Relaxed structures: NiTiO3

Films of NiTiO3 with (0001) faces were cut to different thicknesses. Each has the bulk's composition, and bare surfaces. The in-plane lattice was held at the bulk's, and all atoms relaxed.

The (0001) surface of NiTiO3 (R-3), 4.5 Å film, spin-polarized, not the ground state, relaxed in PBEsol:
10
Lattice="5.0026 0 0 -2.5013 4.3324 0 0 0 16.9043" pbc="T T F"
Ti 2.501 1.444 6.823
O 0.809 1.444 7.317
O -1.655 2.91 7.317
O 0.846 4.311 7.317
Ni 0 0 8.452
Ni 0 2.888 8.452
O -0.809 1.444 9.587
O 1.655 2.91 9.587
O -0.846 4.311 9.587
Ti 2.501 1.444 10.081

The (0001) surface of NiTiO3 (R-3), 9.0 Å film, spin-polarized, not the ground state, relaxed in PBEsol:
20
Lattice="5.0026 0 0 -2.5013 4.3324 0 0 0 21.4214" pbc="T T F"
O 3.417 0.03 7.282
O 0.819 1.358 7.282
O 3.268 2.944 7.282
Ti 2.501 1.444 7.901
Ni 0 2.888 7.978
Ni 0 0 8.4
O 1.814 0.063 9.571
O 4.041 1.539 9.571
O 1.65 2.73 9.571
Ti 0 2.888 10.551
Ti 2.501 1.444 10.87
O 0.852 1.602 11.85
O -1.54 2.794 11.85
O 0.688 4.269 11.85
Ni 0 0 13.021
Ni 2.501 1.444 13.443
Ti 0 2.888 13.52
O -0.767 1.389 14.14
O 1.682 2.974 14.14
O -0.915 4.302 14.14
